Relaxed structures: InGa2P3

Films of InGa2P3 with (100) faces were cut to different thicknesses. Each has the bulk's composition, and bare surfaces. Indices refer to the conventional cell of the ordered crystal (C2). On the cubic axes of the simpler crystal in which Ga and In aren't told apart, (100) is of the type {110}. The in-plane lattice was held at the bulk's, and all atoms relaxed.

InGa2P3 (C2), relaxed in HSE06:
{"group": "C2", "cell": {"a": 12.504, "b": 5.608, "c": 7.94, "beta": 108.2}, "sites": [["Ga", "4c", 0.0021, 0.0004, 0.759], ["Ga", "4c", 0.1643, 0.4975, 0.0778], ["In", "4c", 0.1664, 0.5011, 0.5873], ["P", "2a", 0, 0.7444, 0], ["P", "2b", 0, 0.7829, 0.5], ["P", "4c", 0.157, 0.2536, 0.3165], ["P", "4c", 0.1684, 0.2339, 0.846]]}

The (100) surface of InGa2P3 (C2), 5.9 Å film, relaxed in HSE06:
12
Lattice="7.9465 0 0 0 5.6027 0 0 0 16.9837" pbc="T T F"
P 0.081 4.151 6.351
P 3.824 4.151 6.351
In 5.926 5.435 6.804
Ga 1.953 5.393 6.909
P 1.953 1.559 8.492
P 5.926 1.746 8.492
Ga 0.018 3.03 8.492
Ga 3.888 3.03 8.492
Ga 1.953 5.393 10.074
In 5.926 5.435 10.18
P 0.081 4.151 10.633
P 3.824 4.151 10.633

The (100) surface of InGa2P3 (C2), 5.9 Å film, relaxed in PBEsol:
12
Lattice="7.9069 0 0 0 5.5809 0 0 0 16.9837" pbc="T T F"
P 0.087 4.123 6.346
P 3.8 4.123 6.346
In 5.897 5.406 6.824
Ga 1.943 5.371 6.927
P 1.943 1.564 8.492
P 5.897 1.756 8.492
Ga 0.021 3.036 8.492
Ga 3.866 3.036 8.492
Ga 1.943 5.371 10.056
In 5.897 5.406 10.159
P 0.087 4.123 10.638
P 3.8 4.123 10.638

The (100) surface of InGa2P3 (C2), 5.9 Å film, relaxed in r2SCAN:
12
Lattice="7.9324 0 0 0 5.6035 0 0 0 16.9837" pbc="T T F"
P 0.087 4.149 6.354
P 3.812 4.149 6.354
In 5.916 5.437 6.806
Ga 1.949 5.391 6.913
P 1.949 1.556 8.492
P 5.916 1.757 8.492
Ga 0.02 3.032 8.492
Ga 3.878 3.032 8.492
Ga 1.949 5.391 10.071
In 5.916 5.437 10.178
P 0.087 4.149 10.63
P 3.812 4.149 10.63

The (100) surface of InGa2P3 (C2), 11.8 Å film, relaxed in HSE06:
24
Lattice="7.9465 0 0 0 5.6027 0 0 0 22.8953" pbc="T T F"
P 0.092 4.099 6.315
P 3.811 4.104 6.352
In 5.93 5.319 6.884
Ga 1.945 5.303 7
Ga 0.027 2.905 8.371
Ga 3.874 2.898 8.395
P 1.954 1.467 8.533
P 5.921 1.673 8.452
P 0.046 4.294 10.326
P 3.837 4.189 10.422
Ga 1.972 0.067 10.493
In 5.883 0.1 10.474
Ga 3.887 2.868 12.402
In 7.921 2.901 12.421
P 2.021 1.388 12.474
P 5.812 1.492 12.57
P 3.905 4.269 14.362
P 7.884 4.475 14.444
Ga 1.985 0.097 14.5
Ga 5.832 0.103 14.524
Ga 3.913 2.502 15.896
In 7.875 2.517 16.012
P 2.048 1.303 16.543
P 5.766 1.298 16.58

The (100) surface of InGa2P3 (C2), 11.8 Å film, relaxed in PBEsol:
24
Lattice="7.9069 0 0 0 5.5809 0 0 0 22.8953" pbc="T T F"
P 0.097 4.071 6.328
P 3.785 4.078 6.365
In 5.901 5.285 6.931
Ga 1.933 5.277 7.035
Ga 0.032 2.899 8.387
Ga 3.849 2.893 8.41
P 5.892 1.681 8.466
P 1.944 1.464 8.552
P 0.049 4.281 10.327
P 3.815 4.174 10.424
Ga 1.963 0.07 10.5
In 5.853 0.103 10.476
Ga 3.866 2.861 12.395
In 7.883 2.894 12.419
P 2.015 1.383 12.471
P 5.78 1.49 12.568
P 3.885 4.255 14.343
P 7.845 4.472 14.429
Ga 1.98 0.102 14.486
Ga 5.798 0.109 14.509
Ga 3.896 2.486 15.86
In 7.835 2.494 15.965
P 2.044 1.287 16.53
P 5.733 1.28 16.568

The (100) surface of InGa2P3 (C2), 11.8 Å film, relaxed in r2SCAN:
24
Lattice="7.9324 0 0 0 5.6035 0 0 0 22.8953" pbc="T T F"
P 0.099 4.096 6.324
P 3.801 4.101 6.365
In 5.922 5.32 6.894
Ga 1.943 5.301 7.007
Ga 0.032 2.906 8.378
Ga 3.865 2.899 8.404
P 1.953 1.464 8.534
P 5.913 1.684 8.455
P 0.052 4.296 10.324
P 3.827 4.186 10.426
Ga 1.971 0.067 10.492
In 5.873 0.101 10.474
Ga 3.877 2.868 12.403
In 7.908 2.903 12.422
P 2.021 1.385 12.469
P 5.796 1.494 12.571
P 3.895 4.266 14.361
P 7.868 4.486 14.441
Ga 1.983 0.097 14.491
Ga 5.816 0.105 14.518
Ga 3.905 2.5 15.889
In 7.858 2.518 16.001
P 2.047 1.3 16.53
P 5.749 1.295 16.571

The (100) surface of InGa2P3 (C2), 17.7 Å film, relaxed in HSE06:
36
Lattice="7.9465 0 0 0 5.6027 0 0 0 28.8068" pbc="T T F"
P 0.092 4.072 6.296
P 3.813 4.072 6.349
In 5.931 5.292 6.866
Ga 1.945 5.275 6.978
P 5.922 1.646 8.435
Ga 0.026 2.882 8.356
Ga 3.875 2.871 8.396
P 1.953 1.442 8.508
P 0.046 4.26 10.315
P 3.837 4.158 10.429
Ga 1.971 0.032 10.455
In 5.884 0.068 10.451
P 2.024 1.369 12.421
Ga 3.881 2.85 12.433
In 7.923 2.866 12.422
P 5.806 1.483 12.536
Ga 1.985 0.053 14.389
Ga 5.827 0.053 14.418
P 3.906 4.221 14.404
P 7.879 4.441 14.404
P 2.005 1.483 16.271
P 5.787 1.369 16.386
Ga 3.93 2.85 16.374
In 7.834 2.866 16.385
Ga 5.84 0.032 18.352
In 1.927 0.068 18.356
P 3.974 4.158 18.378
P 7.766 4.26 18.492
P 5.858 1.442 20.299
P 1.889 1.646 20.372
Ga 3.936 2.871 20.411
Ga 7.785 2.882 20.451
Ga 5.866 5.275 21.829
In 1.88 5.292 21.941
P 3.999 4.072 22.458
P 7.72 4.072 22.511

The (100) surface of InGa2P3 (C2), 17.7 Å film, relaxed in PBEsol:
36
Lattice="7.9069 0 0 0 5.5809 0 0 0 28.8068" pbc="T T F"
P 0.095 4.043 6.321
P 3.787 4.043 6.378
In 5.901 5.258 6.927
Ga 1.932 5.248 7.027
Ga 0.03 2.876 8.385
Ga 3.851 2.865 8.428
P 1.943 1.439 8.54
P 5.893 1.653 8.464
P 0.048 4.245 10.331
P 3.815 4.142 10.449
Ga 1.962 0.035 10.475
In 5.853 0.071 10.468
P 2.018 1.362 12.432
Ga 3.859 2.843 12.441
In 7.886 2.857 12.433
P 5.774 1.482 12.549
Ga 1.979 0.053 14.391
Ga 5.794 0.053 14.416
P 3.886 4.203 14.404
P 7.84 4.434 14.404
P 1.999 1.482 16.258
P 5.755 1.362 16.375
Ga 3.913 2.843 16.366
In 7.794 2.857 16.374
Ga 5.811 0.035 18.332
In 1.919 0.071 18.339
P 3.958 4.142 18.358
P 7.725 4.245 18.476
P 5.83 1.439 20.267
P 1.88 1.653 20.343
Ga 3.922 2.865 20.379
Ga 7.742 2.876 20.422
Ga 5.84 5.248 21.78
In 1.871 5.258 21.88
P 3.986 4.043 22.429
P 7.677 4.043 22.486

The (100) surface of InGa2P3 (C2), 17.7 Å film, relaxed in r2SCAN:
36
Lattice="7.9324 0 0 0 5.6035 0 0 0 28.8068" pbc="T T F"
P 0.098 4.069 6.309
P 3.803 4.069 6.367
In 5.923 5.293 6.882
Ga 1.943 5.273 6.991
P 5.914 1.656 8.445
Ga 0.031 2.883 8.367
Ga 3.867 2.871 8.41
P 1.952 1.439 8.515
P 0.051 4.261 10.318
P 3.827 4.155 10.438
Ga 1.97 0.032 10.46
In 5.874 0.07 10.458
P 2.026 1.365 12.423
Ga 3.873 2.85 12.438
In 7.911 2.867 12.427
P 5.791 1.485 12.546
Ga 1.984 0.054 14.387
Ga 5.813 0.054 14.42
P 3.899 4.22 14.404
P 7.865 4.452 14.404
P 2.006 1.485 16.261
P 5.772 1.365 16.384
Ga 3.925 2.85 16.369
In 7.819 2.867 16.38
Ga 5.827 0.032 18.347
In 1.924 0.07 18.349
P 3.97 4.155 18.369
P 7.746 4.261 18.489
P 5.846 1.439 20.292
P 1.884 1.656 20.362
Ga 3.931 2.871 20.397
Ga 7.766 2.883 20.44
Ga 5.855 5.273 21.816
In 1.875 5.293 21.925
P 3.995 4.069 22.44
P 7.699 4.069 22.498
